Relaxed structures: Bi2GeO5

In Bi2GeO5, a fraction x of the Bi atoms was replaced by Sb. Every composition used one cell of 16 atoms with 4 of these sites, and the atoms and the lattice relaxed.

BiSb3Ge2O10 (P1), relaxed in PBEsol:
16
Lattice="7.9117 -2.6784 -0.1654 7.9079 2.668 -0.184 -0.12 -0.0179 5.4592" pbc="T T T"
Ge 7.912 -1.021 0.038
O 6.332 -1.725 0.213
O 9.266 -2.08 0.433
O 12.073 -0.26 1.027
O 8.199 0.349 1.159
O 3.644 -0.388 1.624
Sb 5.199 -1.632 2.38
Bi 10.488 -1.471 2.439
Ge 7.856 0.994 2.793
O 6.275 1.692 2.919
O 9.194 2.04 3.218
O 11.991 0.149 3.716
O 8.09 -0.45 3.845
O 3.585 0.325 4.411
Sb 5.164 1.614 5.103
Sb 10.336 1.638 5.154

Sb2GeO5 (Cmc21), relaxed in r2SCAN:
{"group": "Cmc2_1", "cell": {"a": 16.576, "b": 5.124, "c": 5.408}, "sites": [["Ge", "4a", 0, 0.2986, 0.0358], ["O", "4a", 0, 0.4247, 0.7329], ["O", "8b", 0.0871, 0.1185, 0.0944], ["O", "8b", 0.2224, 0.071, 0.7807], ["Sb", "8b", 0.1627, 0.1969, 0.4719]]}
